Relaxed structures: Co2AlSi2

In Co2AlSi2, one Si atom in 18 was replaced by Ga, Ge or As. All runs used one cell of 45 atoms, in which the atoms and the lattice relaxed.

Co2AlSi2 (P-3m1), relaxed in BEEF-vdW (VASP):
{"group": "P-3m1", "cell": {"a": 3.93, "c": 4.632}, "sites": [["Al", "1a", 0, 0, 0], ["Co", "2d", "1/3", "2/3", 0.8372], ["Si", "2d", "1/3", "2/3", 0.348]]}

Ga substituting for Si in Co2AlSi2 (P-3m1), 1 in 18, relaxed in r2SCAN (our DFT code):
{"group": "R3m", "cell": {"a": 11.698, "c": 13.792}, "sites": [["Al", "9b", 0.2211, 0.1105, 0.7775], ["Al", "9b", 0.2212, 0.1106, 0.1104], ["Al", "9b", 0.2221, 0.111, 0.4446], ["Co", "3a", 0, 0, 0.0638], ["Co", "3a", 0, 0, 0.3909], ["Co", "3a", 0, 0, 0.7212], ["Co", "9b", 0.1051, 0.5526, 0.4972], ["Co", "9b", 0.1098, 0.5549, 0.8324], ["Co", "9b", 0.1104, 0.5552, 0.1648], ["Co", "18c", 0.0004, 0.3336, 0.0569], ["Ga", "3a", 0, 0, 0.8957], ["Si", "3a", 0, 0, 0.2286], ["Si", "3a", 0, 0, 0.5599], ["Si", "9b", 0.1101, 0.5551, 0.662], ["Si", "9b", 0.1106, 0.5553, 0.9952], ["Si", "9b", 0.1109, 0.5554, 0.328], ["Si", "18c", 0.0004, 0.3335, 0.8937]]}

Ga substituting for Si in Co2AlSi2 (P-3m1), 1 in 18, relaxed in PBEsol (our DFT code):
{"group": "R3m", "cell": {"a": 11.701, "c": 13.785}, "sites": [["Al", "9b", 0.2209, 0.1105, 0.4444], ["Al", "9b", 0.2211, 0.1106, 0.7771], ["Al", "9b", 0.2221, 0.111, 0.1112], ["Co", "3a", 0, 0, 0.0576], ["Co", "3a", 0, 0, 0.3879], ["Co", "3a", 0, 0, 0.7304], ["Co", "9b", 0.1052, 0.5526, 0.1638], ["Co", "9b", 0.1098, 0.5549, 0.499], ["Co", "9b", 0.1104, 0.5552, 0.8314], ["Co", "18c", 0.0004, 0.3336, 0.7236], ["Ga", "3a", 0, 0, 0.5623], ["Si", "3a", 0, 0, 0.2265], ["Si", "3a", 0, 0, 0.8952], ["Si", "9b", 0.1103, 0.5551, 0.3287], ["Si", "9b", 0.1105, 0.5552, 0.662], ["Si", "9b", 0.1109, 0.5555, 0.9948], ["Si", "18c", 0.0004, 0.3336, 0.5603]]}

Ga substituting for Si in Co2AlSi2 (P-3m1), 1 in 18, relaxed in BEEF-vdW (VASP):
{"group": "R3m", "cell": {"a": 11.812, "c": 13.945}, "sites": [["Al", "9b", 0.2211, 0.1105, 0.4439], ["Al", "9b", 0.2211, 0.1105, 0.7769], ["Al", "9b", 0.2221, 0.111, 0.1113], ["Co", "3a", 0, 0, 0.0573], ["Co", "3a", 0, 0, 0.3873], ["Co", "3a", 0, 0, 0.7304], ["Co", "9b", 0.1049, 0.5525, 0.1642], ["Co", "9b", 0.1097, 0.5549, 0.4995], ["Co", "9b", 0.1103, 0.5552, 0.8318], ["Co", "18c", 0.0004, 0.3336, 0.7232], ["Ga", "3a", 0, 0, 0.5625], ["Si", "3a", 0, 0, 0.2263], ["Si", "3a", 0, 0, 0.8952], ["Si", "9b", 0.1099, 0.5549, 0.3288], ["Si", "9b", 0.1106, 0.5553, 0.6621], ["Si", "9b", 0.1108, 0.5554, 0.9948], ["Si", "18c", 0.0003, 0.3335, 0.5603]]}

Ga substituting for Si in Co2AlSi2 (P-3m1), 1 in 18, relaxed in r2SCAN+rVV10 (our DFT code):
{"group": "R3m", "cell": {"a": 11.673, "c": 13.775}, "sites": [["Al", "9b", 0.2211, 0.1105, 0.4442], ["Al", "9b", 0.2212, 0.1106, 0.7771], ["Al", "9b", 0.2221, 0.111, 0.1112], ["Co", "3a", 0, 0, 0.0576], ["Co", "3a", 0, 0, 0.388], ["Co", "3a", 0, 0, 0.7303], ["Co", "9b", 0.1052, 0.5526, 0.1638], ["Co", "9b", 0.1098, 0.5549, 0.499], ["Co", "9b", 0.1104, 0.5552, 0.8314], ["Co", "18c", 0.0004, 0.3336, 0.7236], ["Ga", "3a", 0, 0, 0.5624], ["Si", "3a", 0, 0, 0.2267], ["Si", "3a", 0, 0, 0.8952], ["Si", "9b", 0.1102, 0.5551, 0.3286], ["Si", "9b", 0.1106, 0.5553, 0.6619], ["Si", "9b", 0.1109, 0.5554, 0.9947], ["Si", "18c", 0.0004, 0.3335, 0.5604]]}

Ga substituting for Si in Co2AlSi2 (P-3m1), 1 in 18, relaxed in HSE06 (our DFT code):
{"group": "R3m", "cell": {"a": 11.652, "c": 13.713}, "sites": [["Al", "9b", 0.221, 0.1105, 0.7771], ["Al", "9b", 0.2211, 0.1105, 0.4441], ["Al", "9b", 0.222, 0.111, 0.1113], ["Co", "3a", 0, 0, 0.058], ["Co", "3a", 0, 0, 0.3878], ["Co", "3a", 0, 0, 0.7313], ["Co", "9b", 0.1048, 0.5524, 0.1635], ["Co", "9b", 0.1094, 0.5547, 0.4989], ["Co", "9b", 0.1103, 0.5552, 0.8311], ["Co", "18c", 0.0005, 0.3337, 0.7237], ["Ga", "3a", 0, 0, 0.5627], ["Si", "3a", 0, 0, 0.2266], ["Si", "3a", 0, 0, 0.8955], ["Si", "9b", 0.1098, 0.5549, 0.3287], ["Si", "9b", 0.1105, 0.5553, 0.6618], ["Si", "9b", 0.1107, 0.5554, 0.9946], ["Si", "18c", 0.0004, 0.3334, 0.5604]]}

Ge substituting for Si in Co2AlSi2 (P-3m1), 1 in 18, relaxed in r2SCAN (our DFT code):
{"group": "R3m", "cell": {"a": 11.7, "c": 13.774}, "sites": [["Al", "9b", 0.2216, 0.1108, 0.7776], ["Al", "9b", 0.2218, 0.1109, 0.1119], ["Al", "9b", 0.222, 0.444, 0.1094], ["Co", "3a", 0, 0, 0.0574], ["Co", "3a", 0, 0, 0.389], ["Co", "3a", 0, 0, 0.7269], ["Co", "9b", 0.1082, 0.5541, 0.1644], ["Co", "9b", 0.1105, 0.5552, 0.4988], ["Co", "9b", 0.1108, 0.5554, 0.8317], ["Co", "18c", 0.0004, 0.3335, 0.7238], ["Ge", "3a", 0, 0, 0.5615], ["Si", "3a", 0, 0, 0.2269], ["Si", "3a", 0, 0, 0.8945], ["Si", "9b", 0.1071, 0.5535, 0.3291], ["Si", "9b", 0.1104, 0.5552, 0.9948], ["Si", "9b", 0.111, 0.222, 0.9952], ["Si", "18c", 0.0001, 0.3332, 0.8937]]}

Ge substituting for Si in Co2AlSi2 (P-3m1), 1 in 18, relaxed in PBEsol (our DFT code):
{"group": "R3m", "cell": {"a": 11.704, "c": 13.767}, "sites": [["Al", "9b", 0.2216, 0.1108, 0.1109], ["Al", "9b", 0.2218, 0.1109, 0.4452], ["Al", "9b", 0.222, 0.4441, 0.4428], ["Co", "3a", 0, 0, 0.0603], ["Co", "3a", 0, 0, 0.3908], ["Co", "3a", 0, 0, 0.7224], ["Co", "9b", 0.1082, 0.5541, 0.4977], ["Co", "9b", 0.1105, 0.5552, 0.8321], ["Co", "9b", 0.1107, 0.5554, 0.165], ["Co", "18c", 0.0004, 0.3335, 0.0571], ["Ge", "3a", 0, 0, 0.8948], ["Si", "3a", 0, 0, 0.2277], ["Si", "3a", 0, 0, 0.5602], ["Si", "9b", 0.1072, 0.5536, 0.6625], ["Si", "9b", 0.1104, 0.5552, 0.3283], ["Si", "9b", 0.111, 0.2219, 0.3286], ["Si", "18c", 0.0001, 0.3335, 0.8936]]}

Ge substituting for Si in Co2AlSi2 (P-3m1), 1 in 18, relaxed in BEEF-vdW (VASP):
{"group": "R3m", "cell": {"a": 11.814, "c": 13.924}, "sites": [["Al", "9b", 0.2215, 0.1108, 0.7775], ["Al", "9b", 0.2218, 0.1109, 0.112], ["Al", "9b", 0.222, 0.444, 0.1091], ["Co", "3a", 0, 0, 0.0571], ["Co", "3a", 0, 0, 0.3885], ["Co", "3a", 0, 0, 0.7269], ["Co", "9b", 0.1079, 0.554, 0.1647], ["Co", "9b", 0.1104, 0.5552, 0.4992], ["Co", "9b", 0.1107, 0.5553, 0.8321], ["Co", "18c", 0.0005, 0.3335, 0.7234], ["Ge", "3a", 0, 0, 0.5615], ["Si", "3a", 0, 0, 0.2267], ["Si", "3a", 0, 0, 0.8945], ["Si", "9b", 0.1068, 0.5534, 0.3293], ["Si", "9b", 0.1103, 0.5552, 0.9949], ["Si", "9b", 0.1109, 0.2219, 0.9953], ["Si", "18c", 0.0001, 0.3332, 0.8936]]}

Ge substituting for Si in Co2AlSi2 (P-3m1), 1 in 18, relaxed in r2SCAN+rVV10 (our DFT code):
{"group": "R3m", "cell": {"a": 11.675, "c": 13.757}, "sites": [["Al", "9b", 0.2216, 0.1108, 0.7776], ["Al", "9b", 0.2218, 0.1109, 0.1118], ["Al", "9b", 0.222, 0.444, 0.1095], ["Co", "3a", 0, 0, 0.0574], ["Co", "3a", 0, 0, 0.3891], ["Co", "3a", 0, 0, 0.7269], ["Co", "9b", 0.1083, 0.5541, 0.1644], ["Co", "9b", 0.1105, 0.5553, 0.4988], ["Co", "9b", 0.1108, 0.5554, 0.8317], ["Co", "18c", 0.0004, 0.3335, 0.7238], ["Ge", "3a", 0, 0, 0.5615], ["Si", "3a", 0, 0, 0.227], ["Si", "3a", 0, 0, 0.8945], ["Si", "9b", 0.1072, 0.5536, 0.3291], ["Si", "9b", 0.1104, 0.5552, 0.9948], ["Si", "9b", 0.111, 0.2219, 0.9951], ["Si", "18c", 0.0001, 0.3332, 0.8938]]}

Ge substituting for Si in Co2AlSi2 (P-3m1), 1 in 18, relaxed in HSE06 (our DFT code):
{"group": "R3m", "cell": {"a": 11.656, "c": 13.687}, "sites": [["Al", "9b", 0.2215, 0.1108, 0.7776], ["Al", "9b", 0.2217, 0.1109, 0.1119], ["Al", "9b", 0.222, 0.444, 0.1095], ["Co", "3a", 0, 0, 0.0577], ["Co", "3a", 0, 0, 0.3893], ["Co", "3a", 0, 0, 0.7275], ["Co", "9b", 0.1081, 0.554, 0.1641], ["Co", "9b", 0.1102, 0.5551, 0.4985], ["Co", "9b", 0.1107, 0.5554, 0.8313], ["Co", "18c", 0.0005, 0.3335, 0.724], ["Ge", "3a", 0, 0, 0.5618], ["Si", "3a", 0, 0, 0.2271], ["Si", "3a", 0, 0, 0.8946], ["Si", "9b", 0.1071, 0.5535, 0.329], ["Si", "9b", 0.1103, 0.5552, 0.9947], ["Si", "9b", 0.111, 0.2219, 0.9951], ["Si", "18c", 0.0001, 0.3332, 0.8938]]}

As substituting for Si in Co2AlSi2 (P-3m1), 1 in 18, relaxed in r2SCAN (our DFT code):
{"group": "R3m", "cell": {"a": 11.709, "c": 13.759}, "sites": [["Al", "9b", 0.2212, 0.4425, 0.4412], ["Al", "9b", 0.2213, 0.1107, 0.446], ["Al", "9b", 0.2219, 0.1109, 0.111], ["As", "3a", 0, 0, 0.8933], ["Co", "3a", 0, 0, 0.0569], ["Co", "3a", 0, 0, 0.3906], ["Co", "3a", 0, 0, 0.7225], ["Co", "9b", 0.111, 0.5555, 0.1653], ["Co", "9b", 0.1111, 0.5555, 0.832], ["Co", "9b", 0.1111, 0.2222, 0.8317], ["Co", "18c", 0.0006, 0.3336, 0.0574], ["Si", "3a", 0, 0, 0.2269], ["Si", "3a", 0, 0, 0.5602], ["Si", "9b", 0.1023, 0.5512, 0.6633], ["Si", "9b", 0.1098, 0.5549, 0.3284], ["Si", "9b", 0.1105, 0.221, 0.3286], ["Si", "18c", 0.0004, 0.3336, 0.2271]]}

As substituting for Si in Co2AlSi2 (P-3m1), 1 in 18, relaxed in PBEsol (our DFT code):
{"group": "R3m", "cell": {"a": 11.714, "c": 13.751}, "sites": [["Al", "9b", 0.2213, 0.4425, 0.1079], ["Al", "9b", 0.2214, 0.1107, 0.1127], ["Al", "9b", 0.2219, 0.111, 0.7777], ["As", "3a", 0, 0, 0.5601], ["Co", "3a", 0, 0, 0.0573], ["Co", "3a", 0, 0, 0.3895], ["Co", "3a", 0, 0, 0.7239], ["Co", "9b", 0.111, 0.5555, 0.832], ["Co", "9b", 0.1111, 0.2222, 0.4982], ["Co", "9b", 0.1111, 0.5556, 0.4985], ["Co", "18c", 0.0006, 0.3336, 0.7241], ["Si", "3a", 0, 0, 0.2269], ["Si", "3a", 0, 0, 0.8935], ["Si", "9b", 0.1027, 0.5514, 0.3298], ["Si", "9b", 0.1098, 0.5549, 0.9951], ["Si", "9b", 0.1105, 0.221, 0.9953], ["Si", "18c", 0.0004, 0.3336, 0.8937]]}

As substituting for Si in Co2AlSi2 (P-3m1), 1 in 18, relaxed in BEEF-vdW (VASP):
{"group": "R3m", "cell": {"a": 11.826, "c": 13.908}, "sites": [["Al", "9b", 0.2213, 0.4426, 0.1077], ["Al", "9b", 0.2213, 0.1107, 0.1129], ["Al", "9b", 0.2218, 0.1109, 0.7776], ["As", "3a", 0, 0, 0.5602], ["Co", "3a", 0, 0, 0.057], ["Co", "3a", 0, 0, 0.3887], ["Co", "3a", 0, 0, 0.724], ["Co", "9b", 0.1106, 0.5553, 0.1652], ["Co", "9b", 0.1109, 0.5555, 0.8324], ["Co", "9b", 0.111, 0.5555, 0.499], ["Co", "18c", 0.0006, 0.3337, 0.7238], ["Si", "3a", 0, 0, 0.2267], ["Si", "3a", 0, 0, 0.8936], ["Si", "9b", 0.1019, 0.551, 0.33], ["Si", "9b", 0.1097, 0.5549, 0.9951], ["Si", "9b", 0.1105, 0.221, 0.9953], ["Si", "18c", 0.0004, 0.3336, 0.8937]]}

As substituting for Si in Co2AlSi2 (P-3m1), 1 in 18, relaxed in r2SCAN+rVV10 (our DFT code):
{"group": "R3m", "cell": {"a": 11.685, "c": 13.743}, "sites": [["Al", "9b", 0.2212, 0.4425, 0.4412], ["Al", "9b", 0.2214, 0.1107, 0.446], ["Al", "9b", 0.2219, 0.1109, 0.111], ["As", "3a", 0, 0, 0.8934], ["Co", "3a", 0, 0, 0.0569], ["Co", "3a", 0, 0, 0.3906], ["Co", "3a", 0, 0, 0.7225], ["Co", "9b", 0.111, 0.5555, 0.1653], ["Co", "9b", 0.111, 0.2221, 0.8317], ["Co", "9b", 0.1111, 0.5555, 0.832], ["Co", "18c", 0.0005, 0.3335, 0.0575], ["Si", "3a", 0, 0, 0.227], ["Si", "3a", 0, 0, 0.5603], ["Si", "9b", 0.1025, 0.5513, 0.6632], ["Si", "9b", 0.1098, 0.5549, 0.3283], ["Si", "9b", 0.1105, 0.221, 0.3285], ["Si", "18c", 0.0004, 0.3337, 0.2272]]}

As substituting for Si in Co2AlSi2 (P-3m1), 1 in 18, relaxed in HSE06 (our DFT code):
{"group": "R3m", "cell": {"a": 11.667, "c": 13.664}, "sites": [["Al", "9b", 0.2212, 0.1106, 0.1128], ["Al", "9b", 0.2213, 0.4425, 0.108], ["Al", "9b", 0.2219, 0.1109, 0.7776], ["As", "3a", 0, 0, 0.56], ["Co", "3a", 0, 0, 0.0575], ["Co", "3a", 0, 0, 0.3895], ["Co", "3a", 0, 0, 0.7237], ["Co", "9b", 0.1109, 0.2218, 0.4981], ["Co", "9b", 0.1109, 0.5555, 0.4983], ["Co", "9b", 0.111, 0.5555, 0.8316], ["Co", "18c", 0.0006, 0.3335, 0.7245], ["Si", "3a", 0, 0, 0.2271], ["Si", "3a", 0, 0, 0.8935], ["Si", "9b", 0.1025, 0.5513, 0.3297], ["Si", "9b", 0.1098, 0.5549, 0.9949], ["Si", "9b", 0.1105, 0.221, 0.9951], ["Si", "18c", 0.0005, 0.3336, 0.8939]]}
